Relaxed structures: Ta2SiSeTe

A uniaxial stress strained Ta2SiSeTe along [1-100]. Positive strain is tensile. The atoms and the rest of the lattice relaxed, so that the only stress is the imposed one.

Ta2SiSeTe (P3m1), -2% uniaxial strain along [1-100], relaxed in r2SCAN+D3(BJ) (VASP):
{"group": "Cm", "cell": {"a": 6.17, "b": 3.65, "c": 9.468, "beta": 90.26}, "sites": [["Se", "2a", 0.3357, 0, 0.7967], ["Si", "2a", 0.1667, 0.5, 0.1156], ["Ta", "2a", 0.0016, 0, 0.969], ["Ta", "2a", 0.3316, 0, 0.2578], ["Te", "2a", 0.4977, 0.5, 0.4597]]}

Ta2SiSeTe (P3m1), -2% uniaxial strain along [1-100], relaxed in rev-vdW-DF2 (VASP):
{"group": "Cm", "cell": {"a": 6.182, "b": 3.657, "c": 9.489, "beta": 90.27}, "sites": [["Se", "2a", 0.3357, 0, 0.7941], ["Si", "2a", 0.1667, 0.5, 0.1156], ["Ta", "2a", 0.0017, 0, 0.9683], ["Ta", "2a", 0.3315, 0, 0.2587], ["Te", "2a", 0.4976, 0.5, 0.4621]]}

Ta2SiSeTe (P3m1), -1% uniaxial strain along [1-100], relaxed in r2SCAN+D3(BJ) (VASP):
{"group": "Cm", "cell": {"a": 6.233, "b": 3.642, "c": 9.441, "beta": 90.12}, "sites": [["Se", "2a", 0.3345, 0, 0.797], ["Si", "2a", 0.1667, 0.5, 0.1157], ["Ta", "2a", 0.0008, 0, 0.9692], ["Ta", "2a", 0.3325, 0, 0.2576], ["Te", "2a", 0.4988, 0.5, 0.4593]]}

Ta2SiSeTe (P3m1), -1% uniaxial strain along [1-100], relaxed in rev-vdW-DF2 (VASP):
{"group": "Cm", "cell": {"a": 6.245, "b": 3.649, "c": 9.462, "beta": 90.12}, "sites": [["Se", "2a", 0.3346, 0, 0.7945], ["Si", "2a", 0.1667, 0.5, 0.1157], ["Ta", "2a", 0.0009, 0, 0.9685], ["Ta", "2a", 0.3324, 0, 0.2584], ["Te", "2a", 0.4987, 0.5, 0.4617]]}

Ta2SiSeTe (P3m1), +1% uniaxial strain along [1-100], relaxed in r2SCAN+D3(BJ) (VASP):
{"group": "Cm", "cell": {"a": 6.359, "b": 3.628, "c": 9.39, "beta": 90.11}, "sites": [["Se", "2a", 0.1679, 0.5, 0.7978], ["Si", "2a", 0.3334, 0, 0.1157], ["Ta", "2a", 0.0008, 0, 0.9697], ["Ta", "2a", 0.1658, 0.5, 0.257], ["Te", "2a", 0.4987, 0.5, 0.4586]]}

Ta2SiSeTe (P3m1), +1% uniaxial strain along [1-100], relaxed in rev-vdW-DF2 (VASP):
{"group": "Cm", "cell": {"a": 6.372, "b": 3.635, "c": 9.407, "beta": 90.11}, "sites": [["Se", "2a", 0.168, 0.5, 0.7953], ["Si", "2a", 0.3334, 0, 0.1157], ["Ta", "2a", 0.0009, 0, 0.969], ["Ta", "2a", 0.1658, 0.5, 0.2578], ["Te", "2a", 0.4987, 0.5, 0.4609]]}

Ta2SiSeTe (P3m1), +2% uniaxial strain along [1-100], relaxed in r2SCAN+D3(BJ) (VASP):
{"group": "Cm", "cell": {"a": 6.422, "b": 3.62, "c": 9.365, "beta": 90.21}, "sites": [["Se", "2a", 0.1692, 0.5, 0.7983], ["Si", "2a", 0.3334, 0, 0.1157], ["Ta", "2a", 0.0016, 0, 0.9699], ["Ta", "2a", 0.1651, 0.5, 0.2567], ["Te", "2a", 0.4974, 0.5, 0.4582]]}

Ta2SiSeTe (P3m1), +2% uniaxial strain along [1-100], relaxed in rev-vdW-DF2 (VASP):
{"group": "Cm", "cell": {"a": 6.435, "b": 3.628, "c": 9.38, "beta": 90.22}, "sites": [["Se", "2a", 0.1694, 0.5, 0.7958], ["Si", "2a", 0.3334, 0, 0.1157], ["Ta", "2a", 0.0017, 0, 0.9693], ["Ta", "2a", 0.1649, 0.5, 0.2575], ["Te", "2a", 0.4973, 0.5, 0.4605]]}

Ta2SiSeTe (P3m1), +2% uniaxial strain along [1-100], other dimensions held, relaxed in r2SCAN+D3(BJ) (VASP):
{"group": "Cm", "cell": {"a": 6.422, "b": 3.635, "c": 9.415, "beta": 90.0}, "sites": [["Se", "2a", 0.1701, 0.5, 0.1998], ["Si", "2a", 0.3334, 0, 0.8843], ["Ta", "2a", 0.0019, 0, 0.0292], ["Ta", "2a", 0.1648, 0.5, 0.7441], ["Te", "2a", 0.4965, 0.5, 0.5438]]}

Ta2SiSeTe (P3m1), +2% uniaxial strain along [1-100], other dimensions held, relaxed in rev-vdW-DF2 (VASP):
{"group": "Cm", "cell": {"a": 6.435, "b": 3.642, "c": 9.434, "beta": 90.0}, "sites": [["Se", "2a", 0.1703, 0.5, 0.2022], ["Si", "2a", 0.3334, 0, 0.8843], ["Ta", "2a", 0.0021, 0, 0.0298], ["Ta", "2a", 0.1646, 0.5, 0.7434], ["Te", "2a", 0.4963, 0.5, 0.5416]]}
